Relaxed structures: B5P3As2

A uniaxial stress strained B5P3As2 along [0001]. Positive strain is tensile. Indices refer to the conventional cell of the ordered crystal (R3m). On the cubic axes of the simpler crystal in which P and As aren't told apart, [0001] is of the type <111>. The atoms and the rest of the lattice relaxed, so that the only stress is the imposed one.

B5P3As2 (R3m), relaxed in LDA (CP2K):
{"group": "R3m", "cell": {"a": 3.243, "c": 39.735}, "sites": [["As", "3a", 0, 0, 0.3502], ["As", "3a", 0, 0, 0.5494], ["B", "3a", 0, 0, 0.1979], ["B", "3a", 0, 0, 0.402], ["B", "3a", 0, 0, 0.6012], ["B", "3a", 0, 0, 0.8], ["B", "3a", 0, 0, 0.9988], ["P", "3a", 0, 0, 0.1494], ["P", "3a", 0, 0, 0.751], ["P", "3a", 0, 0, 0.9502]]}

B5P3As2 (R3m), -3% uniaxial strain along [0001], relaxed in PBEsol (VASP):
{"group": "R3m", "cell": {"a": 3.282, "c": 38.861}, "sites": [["As", "3a", 0, 0, 0.4509], ["As", "3a", 0, 0, 0.65], ["B", "3a", 0, 0, 0.001], ["B", "3a", 0, 0, 0.1997], ["B", "3a", 0, 0, 0.3986], ["B", "3a", 0, 0, 0.5977], ["B", "3a", 0, 0, 0.8019], ["P", "3a", 0, 0, 0.0501], ["P", "3a", 0, 0, 0.2492], ["P", "3a", 0, 0, 0.8509]]}

B5P3As2 (R3m), -3% uniaxial strain along [0001], relaxed in LDA (CP2K):
{"group": "R3m", "cell": {"a": 3.253, "c": 38.543}, "sites": [["As", "3a", 0, 0, 0.4508], ["As", "3a", 0, 0, 0.65], ["B", "3a", 0, 0, 0.001], ["B", "3a", 0, 0, 0.1997], ["B", "3a", 0, 0, 0.3986], ["B", "3a", 0, 0, 0.5978], ["B", "3a", 0, 0, 0.8018], ["P", "3a", 0, 0, 0.0501], ["P", "3a", 0, 0, 0.2493], ["P", "3a", 0, 0, 0.8509]]}

B5P3As2 (R3m), -1.5% uniaxial strain along [0001], relaxed in PBEsol (VASP):
{"group": "R3m", "cell": {"a": 3.276, "c": 39.462}, "sites": [["As", "3a", 0, 0, 0.3501], ["As", "3a", 0, 0, 0.5492], ["B", "3a", 0, 0, 0.198], ["B", "3a", 0, 0, 0.4022], ["B", "3a", 0, 0, 0.6013], ["B", "3a", 0, 0, 0.8001], ["B", "3a", 0, 0, 0.9989], ["P", "3a", 0, 0, 0.1492], ["P", "3a", 0, 0, 0.7509], ["P", "3a", 0, 0, 0.9501]]}

B5P3As2 (R3m), -1.5% uniaxial strain along [0001], relaxed in LDA (CP2K):
{"group": "R3m", "cell": {"a": 3.248, "c": 39.139}, "sites": [["As", "3a", 0, 0, 0.3501], ["As", "3a", 0, 0, 0.5493], ["B", "3a", 0, 0, 0.1981], ["B", "3a", 0, 0, 0.4021], ["B", "3a", 0, 0, 0.6012], ["B", "3a", 0, 0, 0.8001], ["B", "3a", 0, 0, 0.9989], ["P", "3a", 0, 0, 0.1493], ["P", "3a", 0, 0, 0.7509], ["P", "3a", 0, 0, 0.95]]}

B5P3As2 (R3m), +1.5% uniaxial strain along [0001], relaxed in PBEsol (VASP):
{"group": "R3m", "cell": {"a": 3.266, "c": 40.664}, "sites": [["As", "3a", 0, 0, 0.3503], ["As", "3a", 0, 0, 0.5494], ["B", "3a", 0, 0, 0.1977], ["B", "3a", 0, 0, 0.402], ["B", "3a", 0, 0, 0.6011], ["B", "3a", 0, 0, 0.8], ["B", "3a", 0, 0, 0.9986], ["P", "3a", 0, 0, 0.1494], ["P", "3a", 0, 0, 0.7512], ["P", "3a", 0, 0, 0.9503]]}

B5P3As2 (R3m), +1.5% uniaxial strain along [0001], relaxed in LDA (CP2K):
{"group": "R3m", "cell": {"a": 3.239, "c": 40.331}, "sites": [["As", "3a", 0, 0, 0.3503], ["As", "3a", 0, 0, 0.5494], ["B", "3a", 0, 0, 0.1978], ["B", "3a", 0, 0, 0.402], ["B", "3a", 0, 0, 0.6011], ["B", "3a", 0, 0, 0.8], ["B", "3a", 0, 0, 0.9986], ["P", "3a", 0, 0, 0.1495], ["P", "3a", 0, 0, 0.7511], ["P", "3a", 0, 0, 0.9503]]}

B5P3As2 (R3m), +3% uniaxial strain along [0001], relaxed in PBEsol (VASP):
{"group": "R3m", "cell": {"a": 3.262, "c": 41.265}, "sites": [["As", "3a", 0, 0, 0.3504], ["As", "3a", 0, 0, 0.5494], ["B", "3a", 0, 0, 0.1976], ["B", "3a", 0, 0, 0.402], ["B", "3a", 0, 0, 0.6011], ["B", "3a", 0, 0, 0.7999], ["B", "3a", 0, 0, 0.9985], ["P", "3a", 0, 0, 0.1495], ["P", "3a", 0, 0, 0.7513], ["P", "3a", 0, 0, 0.9504]]}

B5P3As2 (R3m), +3% uniaxial strain along [0001], relaxed in LDA (CP2K):
{"group": "R3m", "cell": {"a": 3.235, "c": 40.927}, "sites": [["As", "3a", 0, 0, 0.3503], ["As", "3a", 0, 0, 0.5494], ["B", "3a", 0, 0, 0.1977], ["B", "3a", 0, 0, 0.402], ["B", "3a", 0, 0, 0.6011], ["B", "3a", 0, 0, 0.7999], ["B", "3a", 0, 0, 0.9985], ["P", "3a", 0, 0, 0.1495], ["P", "3a", 0, 0, 0.7512], ["P", "3a", 0, 0, 0.9504]]}

B5P3As2 (R3m), +3% uniaxial strain along [0001], other dimensions held, relaxed in PBEsol (VASP):
{"group": "R3m", "cell": {"a": 3.27, "c": 41.265}, "sites": [["As", "3a", 0, 0, 0.3503], ["As", "3a", 0, 0, 0.5494], ["B", "3a", 0, 0, 0.1976], ["B", "3a", 0, 0, 0.402], ["B", "3a", 0, 0, 0.6011], ["B", "3a", 0, 0, 0.7999], ["B", "3a", 0, 0, 0.9985], ["P", "3a", 0, 0, 0.1495], ["P", "3a", 0, 0, 0.7513], ["P", "3a", 0, 0, 0.9503]]}

B5P3As2 (R3m), +3% uniaxial strain along [0001], other dimensions held, relaxed in LDA (CP2K):
{"group": "R3m", "cell": {"a": 3.243, "c": 40.927}, "sites": [["As", "3a", 0, 0, 0.4506], ["As", "3a", 0, 0, 0.6497], ["B", "3a", 0, 0, 0.0014], ["B", "3a", 0, 0, 0.2001], ["B", "3a", 0, 0, 0.3989], ["B", "3a", 0, 0, 0.598], ["B", "3a", 0, 0, 0.8023], ["P", "3a", 0, 0, 0.0497], ["P", "3a", 0, 0, 0.2488], ["P", "3a", 0, 0, 0.8505]]}
